Relaxed structures: BaSrTi2O6

In BaSrTi2O6, every Ba atom was replaced by Ca or Pb. Each began in the structure of BaSrTi2O6, and the atoms and the lattice relaxed within its symmetry.

PbSrTi2O6 (P4mm), held on the lattice of BaSrTi2O6, relaxed in PBE (VASP):
{"group": "P4mm", "cell": {"a": 3.967, "c": 8.195}, "sites": [["O", "1a", 0, 0, 0.2715], ["O", "1a", 0, 0, 0.7737], ["O", "2c", 0, 0.5, 0.0268], ["O", "2c", 0, 0.5, 0.5185], ["Pb", "1b", 0.5, 0.5, 0.8118], ["Sr", "1b", 0.5, 0.5, 0.3103], ["Ti", "1a", 0, 0, 0.0517], ["Ti", "1a", 0, 0, 0.5505]]}
